Relaxed structures: MgNd2Cu2

Biaxial strain was applied to MgNd2Cu2 in the (001) plane. Positive strain is tensile. The atoms and the rest of the lattice relaxed, so that the only stress is the imposed one.

MgNd2Cu2 (P4/mbm), spin-polarized, relaxed in PBEsol (VASP):
{"group": "P4/mbm", "cell": {"a": 7.563, "c": 3.884}, "sites": [["Cu", "4g", 0.12, 0.38, 0], ["Mg", "2a", 0, 0, 0], ["Nd", "4h", 0.1731, 0.6731, 0.5]]}

MgNd2Cu2 (P4/mbm), -0.8% biaxial strain in the (001) plane, spin-polarized, relaxed in PBEsol (VASP):
{"group": "P4/mbm", "cell": {"a": 7.501, "c": 3.927}, "sites": [["Cu", "4g", 0.1205, 0.3795, 0], ["Mg", "2a", 0, 0, 0], ["Nd", "4h", 0.1729, 0.6729, 0.5]]}

MgNd2Cu2 (P4/mbm), -1.6% biaxial strain in the (001) plane, spin-polarized, relaxed in PBEsol (VASP):
{"group": "P4/mbm", "cell": {"a": 7.441, "c": 3.971}, "sites": [["Cu", "4g", 0.1211, 0.3789, 0], ["Mg", "2a", 0, 0, 0], ["Nd", "4h", 0.1727, 0.6727, 0.5]]}

MgNd2Cu2 (P4/mbm), -2.4% biaxial strain in the (001) plane, spin-polarized, relaxed in PBEsol (VASP):
{"group": "P4/mbm", "cell": {"a": 7.38, "c": 4.015}, "sites": [["Cu", "4g", 0.1218, 0.3782, 0], ["Mg", "2a", 0, 0, 0], ["Nd", "4h", 0.1723, 0.6723, 0.5]]}

MgNd2Cu2 (P4/mbm), -2.4% biaxial strain in the (001) plane, other dimensions held, spin-polarized, relaxed in PBEsol (VASP):
{"group": "P4/mbm", "cell": {"a": 7.38, "c": 3.885}, "sites": [["Cu", "4g", 0.1219, 0.3781, 0], ["Mg", "2a", 0, 0, 0], ["Nd", "4h", 0.1727, 0.6727, 0.5]]}
